Relaxed structures: TiVO4

A uniaxial stress strained TiVO4 along [001]. Positive strain is tensile. The atoms and the rest of the lattice relaxed, so that the only stress is the imposed one.

TiVO4 (I-4m2), +1.2% uniaxial strain along [001], spin-polarized, relaxed in PBE:
{"group": "I-4m2", "cell": {"a": 3.754, "c": 9.681}, "sites": [["O", "4e", 0, 0, 0.2097], ["O", "4f", 0, 0.5, 0.5475], ["Ti", "2a", 0, 0, 0], ["V", "2d", 0, 0.5, 0.75]]}

TiVO4 (I-4m2), +2.4% uniaxial strain along [001], spin-polarized, relaxed in PBE:
{"group": "I-4m2", "cell": {"a": 3.74, "c": 9.796}, "sites": [["O", "4e", 0, 0, 0.2081], ["O", "4f", 0, 0.5, 0.5489], ["Ti", "2a", 0, 0, 0], ["V", "2d", 0, 0.5, 0.75]]}

TiVO4 (I-4m2), +3.6% uniaxial strain along [001], spin-polarized, relaxed in PBE:
{"group": "I-4m2", "cell": {"a": 3.727, "c": 9.911}, "sites": [["O", "4e", 0, 0, 0.2066], ["O", "4f", 0, 0.5, 0.5502], ["Ti", "2a", 0, 0, 0], ["V", "2d", 0, 0.5, 0.75]]}

TiVO4 (I-4m2), +3.6% uniaxial strain along [001], other dimensions held, spin-polarized, relaxed in PBE:
{"group": "I-4m2", "cell": {"a": 3.767, "c": 9.911}, "sites": [["O", "4e", 0, 0, 0.2065], ["O", "4f", 0, 0.5, 0.55], ["Ti", "2a", 0, 0, 0], ["V", "2d", 0, 0.5, 0.75]]}
